Relaxed structures: RbScGeCl6

Films of RbScGeCl6 with (11-20) faces were cut to different thicknesses. Each has the bulk's composition, and bare surfaces. Indices refer to the conventional cell of the ordered crystal (P312). The in-plane lattice was held at the bulk's, and all atoms relaxed.

RbScGeCl6 (P312), relaxed in r2SCAN (VASP):
{"group": "P312", "cell": {"a": 6.738, "c": 7.185}, "sites": [["Cl", "6l", 0.0176, 0.3787, 0.2984], ["Ge", "1f", "2/3", "1/3", 0.5], ["Rb", "1a", 0, 0, 0], ["Sc", "1d", "1/3", "2/3", 0.5]]}

RbScGeCl6 (P312), relaxed in PBEsol (GPAW):
{"group": "P312", "cell": {"a": 6.673, "c": 7.074}, "sites": [["Cl", "6l", 0.0171, 0.38, 0.2967], ["Ge", "1f", "2/3", "1/3", 0.5], ["Rb", "1a", 0, 0, 0], ["Sc", "1d", "1/3", "2/3", 0.5]]}

The (11-20) surface of RbScGeCl6 (P312), 6.7 Å film, relaxed in r2SCAN (VASP):
18
Lattice="7.1873 0 0 0 11.6695 0 0 0 18.9876" pbc="T T F"
Cl 1.744 3.282 6.506
Cl 1.68 11.506 7.325
Cl 1.758 8.053 7.496
Ge 3.322 9.668 7.592
Cl 4.986 0.94 7.732
Sc 2.874 1.96 8.06
Cl 5.501 7.805 8.847
Rb 0.391 5.17 8.945
Cl 4.012 4.13 8.982
Cl 3.175 9.965 10.006
Rb 6.796 11.005 10.042
Cl 1.686 1.97 10.141
Sc 4.314 7.794 10.928
Cl 2.201 6.775 11.256
Ge 3.865 3.833 11.395
Cl 5.429 2.218 11.491
Cl 5.507 5.671 11.663
Cl 5.443 9.117 12.482

The (11-20) surface of RbScGeCl6 (P312), 6.7 Å film, relaxed in PBEsol (GPAW):
18
Lattice="7.0745 0 0 0 11.5588 0 0 0 18.9876" pbc="T T F"
Cl 1.714 3.234 6.527
Cl 1.731 7.948 7.423
Cl 1.56 11.421 7.454
Ge 3.269 9.603 7.687
Cl 4.856 0.778 7.767
Sc 2.82 1.925 8.088
Rb 0.403 5.238 8.804
Cl 5.35 7.842 8.784
Cl 4.078 4.025 8.89
Cl 2.997 9.805 10.098
Cl 1.725 2.063 10.203
Rb 6.671 11.017 10.183
Sc 4.254 7.704 10.9
Cl 2.218 6.557 11.221
Ge 3.805 3.824 11.3
Cl 5.515 5.642 11.533
Cl 5.344 2.169 11.565
Cl 5.361 9.013 12.46

The (11-20) surface of RbScGeCl6 (P312), 10.0 Å film, relaxed in r2SCAN (VASP):
27
Lattice="7.1873 0 0 0 11.6695 0 0 0 22.3246" pbc="T T F"
Cl 2.278 3.151 6.115
Cl 1.539 8.154 6.889
Cl 1.588 11.627 7.4
Ge 3.056 9.625 7.738
Rb 0.168 5.304 7.788
Sc 2.99 1.964 8.017
Cl 4.757 0.493 8.697
Cl 4.488 3.914 8.672
Cl 4.875 7.774 9.086
Cl 1.452 2.566 9.77
Cl 2.131 9.473 10.037
Cl 2.057 5.879 10.468
Rb 0 0.016 11.162
Ge 3.594 4.076 11.162
Sc 3.594 7.767 11.162
Cl 5.13 5.879 11.857
Cl 5.056 9.473 12.288
Cl 5.736 2.566 12.554
Cl 2.312 7.774 13.238
Cl 2.43 0.493 13.628
Cl 2.7 3.914 13.652
Sc 4.197 1.964 14.308
Rb 7.02 5.304 14.537
Ge 4.131 9.625 14.586
Cl 5.599 11.627 14.925
Cl 5.649 8.154 15.435
Cl 4.91 3.151 16.21

The (11-20) surface of RbScGeCl6 (P312), 10.0 Å film, relaxed in PBEsol (GPAW):
27
Lattice="7.0745 0 0 0 11.5588 0 0 0 22.3246" pbc="T T F"
Cl 2.474 3.246 6.231
Cl 1.732 8.058 6.816
Cl 1.764 0.01 7.322
Rb 0.28 5.324 7.696
Ge 3.212 9.535 7.781
Sc 3.181 1.908 8.017
Cl 4.958 0.384 8.454
Cl 4.694 3.751 8.832
Cl 4.872 7.744 9.125
Cl 1.73 2.405 9.873
Cl 2.15 9.442 10.012
Cl 2.031 5.896 10.366
Rb 0 0.006 11.162
Ge 3.537 4.029 11.162
Sc 3.537 7.705 11.162
Cl 5.043 5.896 11.959
Cl 4.925 9.442 12.312
Cl 5.344 2.405 12.452
Cl 2.202 7.744 13.2
Cl 2.381 3.751 13.493
Cl 2.117 0.384 13.871
Sc 3.894 1.908 14.308
Ge 3.862 9.535 14.544
Rb 6.794 5.324 14.629
Cl 5.311 0.01 15.002
Cl 5.343 8.058 15.509
Cl 4.601 3.246 16.093

The (11-20) surface of RbScGeCl6 (P312), 13.3 Å film, relaxed in r2SCAN (VASP):
36
Lattice="7.1873 0 0 0 11.6695 0 0 0 25.6615" pbc="T T F"
Cl 2.665 3.471 6.475
Cl 1.106 8.433 6.866
Cl 1.753 0.084 7.32
Ge 2.931 9.623 7.513
Cl 5.125 0.285 7.681
Rb 0.166 5.452 7.854
Sc 3.42 1.906 8.047
Cl 5.147 3.356 9.13
Cl 5.265 7.783 9.161
Cl 2.404 9.598 9.901
Cl 2.069 2.169 10.047
Cl 2.3 6.01 10.207
Rb 6.888 11.629 10.442
Sc 3.814 7.745 11.06
Ge 3.711 3.948 11.402
Cl 5.08 5.959 12.285
Cl 5.098 9.555 12.263
Cl 5.028 2.185 12.642
Cl 2.16 8.02 13.019
Cl 2.107 0.124 13.377
Cl 2.089 3.721 13.399
Ge 3.476 9.783 14.26
Sc 3.373 1.91 14.602
Rb 0.299 5.794 15.22
Cl 4.887 0.175 15.454
Cl 5.118 8.003 15.615
Cl 4.783 3.763 15.761
Cl 1.922 1.949 16.501
Cl 2.04 9.191 16.532
Sc 3.767 7.741 17.615
Rb 7.021 11.287 17.808
Cl 2.062 6.119 17.981
Ge 4.256 3.788 18.148
Cl 5.434 5.919 18.342
Cl 6.082 2.598 18.796
Cl 4.522 9.306 19.186

The (11-20) surface of RbScGeCl6 (P312), 13.3 Å film, relaxed in PBEsol (GPAW):
36
Lattice="7.0745 0 0 0 11.5588 0 0 0 25.6615" pbc="T T F"
Cl 2.762 3.468 6.515
Cl 1.655 8.188 6.748
Cl 1.934 0.094 7.325
Ge 3.257 9.548 7.677
Rb 0.27 5.466 7.794
Cl 5.246 0.345 7.949
Sc 3.463 1.904 8.093
Cl 5.029 7.65 9.051
Cl 5.078 3.47 9.215
Cl 2.331 9.471 9.939
Cl 2.095 2.166 10.063
Cl 2.213 5.872 10.297
Rb 6.879 0.038 10.76
Sc 3.717 7.661 11.073
Ge 3.644 3.911 11.369
Cl 5.059 5.915 12.203
Cl 5.051 9.399 12.22
Cl 4.97 2.125 12.66
Cl 2.104 7.905 13.001
Cl 2.023 3.62 13.441
Cl 2.015 0.135 13.458
Ge 3.431 9.69 14.293
Sc 3.358 1.882 14.589
Rb 0.195 5.818 14.902
Cl 4.861 0.093 15.365
Cl 4.98 7.946 15.599
Cl 4.744 3.691 15.722
Cl 1.996 9.249 16.446
Cl 2.046 1.871 16.61
Sc 3.612 7.684 17.569
Cl 1.829 6.124 17.712
Rb 6.804 11.245 17.867
Ge 3.818 3.768 17.984
Cl 5.141 5.874 18.336
Cl 5.419 2.409 18.914
Cl 4.313 9.247 19.147
